Relaxed structures: LaYAl2

In LaYAl2, every Al atom was replaced by Ga or Sn. Each began in the structure of LaYAl2, and the atoms and the lattice relaxed within its symmetry.

LaYAl2 (P4/mmm), relaxed in r2SCAN+SOC (our DFT code):
{"group": "P4/mmm", "cell": {"a": 3.718, "c": 7.383}, "sites": [["Al", "2h", 0.5, 0.5, 0.2753], ["La", "1a", 0, 0, 0], ["Y", "1b", 0, 0, 0.5]]}

LaYAl2 (P4/mmm), relaxed in rMS-RPBEl (VASP):
{"group": "P4/mmm", "cell": {"a": 3.709, "c": 7.402}, "sites": [["Al", "2h", 0.5, 0.5, 0.272], ["La", "1a", 0, 0, 0], ["Y", "1b", 0, 0, 0.5]]}

LaYAl2 (P4/mmm), relaxed in HSE06 (our DFT code):
{"group": "P4/mmm", "cell": {"a": 3.706, "c": 7.377}, "sites": [["Al", "2h", 0.5, 0.5, 0.2739], ["La", "1a", 0, 0, 0], ["Y", "1b", 0, 0, 0.5]]}

LaYAl2 (P4/mmm), relaxed in HISS (our DFT code):
{"group": "P4/mmm", "cell": {"a": 3.708, "c": 7.372}, "sites": [["Al", "2h", 0.5, 0.5, 0.2747], ["La", "1a", 0, 0, 0], ["Y", "1b", 0, 0, 0.5]]}

LaYAl2 (P4/mmm), relaxed in WC (SIESTA):
{"group": "P4/mmm", "cell": {"a": 3.681, "c": 7.308}, "sites": [["Al", "2h", 0.5, 0.5, 0.2744], ["La", "1a", 0, 0, 0], ["Y", "1b", 0, 0, 0.5]]}

LaYGa2 (P4/mmm), relaxed in rMS-RPBEl (VASP):
{"group": "P4/mmm", "cell": {"a": 3.677, "c": 7.343}, "sites": [["Ga", "2h", 0.5, 0.5, 0.274], ["La", "1a", 0, 0, 0], ["Y", "1b", 0, 0, 0.5]]}

LaYGa2 (P4/mmm), relaxed in HISS (our DFT code):
{"group": "P4/mmm", "cell": {"a": 3.679, "c": 7.302}, "sites": [["Ga", "2h", 0.5, 0.5, 0.2747], ["La", "1a", 0, 0, 0], ["Y", "1b", 0, 0, 0.5]]}

LaYGa2 (P4/mmm), relaxed in WC (SIESTA):
{"group": "P4/mmm", "cell": {"a": 3.632, "c": 7.252}, "sites": [["Ga", "2h", 0.5, 0.5, 0.2749], ["La", "1a", 0, 0, 0], ["Y", "1b", 0, 0, 0.5]]}

LaYSn2 (P4/mmm), unstable to distortion according to a learned potential, relaxed in PBEsol (our DFT code):
{"group": "P4/mmm", "cell": {"a": 3.997, "c": 6.882}, "sites": [["La", "1a", 0, 0, 0], ["Sn", "2h", 0.5, 0.5, 0.2789], ["Y", "1b", 0, 0, 0.5]]}

LaYSn2 (P4/mmm), unstable to distortion according to a learned potential, relaxed in r2SCAN+SOC (our DFT code):
{"group": "P4/mmm", "cell": {"a": 4.063, "c": 6.971}, "sites": [["La", "1a", 0, 0, 0], ["Sn", "2h", 0.5, 0.5, 0.2816], ["Y", "1b", 0, 0, 0.5]]}

LaYSn2 (P4/mmm), unstable to distortion according to a learned potential, relaxed in rMS-RPBEl (VASP):
{"group": "P4/mmm", "cell": {"a": 4.043, "c": 6.99}, "sites": [["La", "1a", 0, 0, 0], ["Sn", "2h", 0.5, 0.5, 0.2797], ["Y", "1b", 0, 0, 0.5]]}

LaYSn2 (P4/mmm), unstable to distortion according to a learned potential, relaxed in HSE06 (our DFT code):
{"group": "P4/mmm", "cell": {"a": 4.058, "c": 6.956}, "sites": [["La", "1a", 0, 0, 0], ["Sn", "2h", 0.5, 0.5, 0.2811], ["Y", "1b", 0, 0, 0.5]]}

LaYSn2 (P4/mmm), unstable to distortion according to a learned potential, relaxed in HISS (our DFT code):
{"group": "P4/mmm", "cell": {"a": 4.056, "c": 6.972}, "sites": [["La", "1a", 0, 0, 0], ["Sn", "2h", 0.5, 0.5, 0.2821], ["Y", "1b", 0, 0, 0.5]]}

LaYSn2 (P4/mmm), unstable to distortion according to a learned potential, relaxed in WC (SIESTA):
{"group": "P4/mmm", "cell": {"a": 4.017, "c": 6.917}, "sites": [["La", "1a", 0, 0, 0], ["Sn", "2h", 0.5, 0.5, 0.2784], ["Y", "1b", 0, 0, 0.5]]}

LaYSn2 (P4/mmm), held on the lattice of LaYAl2, relaxed in r2SCAN (our DFT code):
{"group": "P4/mmm", "cell": {"a": 3.718, "c": 7.382}, "sites": [["La", "1a", 0, 0, 0], ["Sn", "2h", 0.5, 0.5, 0.2729], ["Y", "1b", 0, 0, 0.5]]}

LaYSn2 (P4/mmm), held on the lattice of LaYAl2, relaxed in PBEsol (our DFT code):
{"group": "P4/mmm", "cell": {"a": 3.659, "c": 7.324}, "sites": [["La", "1a", 0, 0, 0], ["Sn", "2h", 0.5, 0.5, 0.2697], ["Y", "1b", 0, 0, 0.5]]}

LaYSn2 (P4/mmm), held on the lattice of LaYAl2, relaxed in rMS-RPBEl (VASP):
{"group": "P4/mmm", "cell": {"a": 3.709, "c": 7.402}, "sites": [["La", "1a", 0, 0, 0], ["Sn", "2h", 0.5, 0.5, 0.269], ["Y", "1b", 0, 0, 0.5]]}

LaYSn2 (P4/mmm), held on the lattice of LaYAl2, relaxed in HSE06 (our DFT code):
{"group": "P4/mmm", "cell": {"a": 3.707, "c": 7.375}, "sites": [["La", "1a", 0, 0, 0], ["Sn", "2h", 0.5, 0.5, 0.273], ["Y", "1b", 0, 0, 0.5]]}

LaYSn2 (P4/mmm), held on the lattice of LaYAl2, relaxed in HISS (our DFT code):
{"group": "P4/mmm", "cell": {"a": 3.709, "c": 7.371}, "sites": [["La", "1a", 0, 0, 0], ["Sn", "2h", 0.5, 0.5, 0.2739], ["Y", "1b", 0, 0, 0.5]]}

LaYSn2 (P4/mmm), held on the lattice of LaYAl2, relaxed in WC (SIESTA):
{"group": "P4/mmm", "cell": {"a": 3.68, "c": 7.308}, "sites": [["La", "1a", 0, 0, 0], ["Sn", "2h", 0.5, 0.5, 0.2712], ["Y", "1b", 0, 0, 0.5]]}
